Relaxed structures: TiWRh2

Biaxial strain was applied to TiWRh2 in the (001) plane. Positive strain is tensile. The atoms and the rest of the lattice relaxed, so that the only stress is the imposed one.

TiWRh2 (P4/mmm), -0.8% biaxial strain in the (001) plane, relaxed in PBEsol (VASP):
{"group": "P4/mmm", "cell": {"a": 2.76, "c": 7.513}, "sites": [["Rh", "2g", 0, 0, 0.2489], ["Ti", "1c", 0.5, 0.5, 0], ["W", "1d", 0.5, 0.5, 0.5]]}

TiWRh2 (P4/mmm), -0.8% biaxial strain in the (001) plane, relaxed in PBE (CP2K):
{"group": "P4/mmm", "cell": {"a": 2.796, "c": 7.593}, "sites": [["Rh", "2g", 0, 0, 0.2501], ["Ti", "1c", 0.5, 0.5, 0], ["W", "1d", 0.5, 0.5, 0.5]]}

TiWRh2 (P4/mmm), +0.8% biaxial strain in the (001) plane, relaxed in PBEsol (VASP):
{"group": "P4/mmm", "cell": {"a": 2.804, "c": 7.402}, "sites": [["Rh", "2g", 0, 0, 0.2484], ["Ti", "1c", 0.5, 0.5, 0], ["W", "1d", 0.5, 0.5, 0.5]]}

TiWRh2 (P4/mmm), +0.8% biaxial strain in the (001) plane, relaxed in PBE (CP2K):
{"group": "P4/mmm", "cell": {"a": 2.841, "c": 7.484}, "sites": [["Rh", "2g", 0, 0, 0.2496], ["Ti", "1c", 0.5, 0.5, 0], ["W", "1d", 0.5, 0.5, 0.5]]}

TiWRh2 (P4/mmm), +1.6% biaxial strain in the (001) plane, relaxed in PBEsol (VASP):
{"group": "P4/mmm", "cell": {"a": 2.827, "c": 7.345}, "sites": [["Rh", "2g", 0, 0, 0.248], ["Ti", "1c", 0.5, 0.5, 0], ["W", "1d", 0.5, 0.5, 0.5]]}

TiWRh2 (P4/mmm), +1.6% biaxial strain in the (001) plane, relaxed in PBE (CP2K):
{"group": "P4/mmm", "cell": {"a": 2.863, "c": 7.428}, "sites": [["Rh", "2g", 0, 0, 0.2492], ["Ti", "1c", 0.5, 0.5, 0], ["W", "1d", 0.5, 0.5, 0.5]]}

TiWRh2 (P4/mmm), +1.6% biaxial strain in the (001) plane, other dimensions held, relaxed in PBEsol (VASP):
{"group": "P4/mmm", "cell": {"a": 2.827, "c": 7.458}, "sites": [["Rh", "2g", 0, 0, 0.2497], ["Ti", "1c", 0.5, 0.5, 0], ["W", "1d", 0.5, 0.5, 0.5]]}

TiWRh2 (P4/mmm), +1.6% biaxial strain in the (001) plane, other dimensions held, relaxed in PBE (CP2K):
{"group": "P4/mmm", "cell": {"a": 2.863, "c": 7.538}, "sites": [["Rh", "2g", 0, 0, 0.2509], ["Ti", "1c", 0.5, 0.5, 0], ["W", "1d", 0.5, 0.5, 0.5]]}
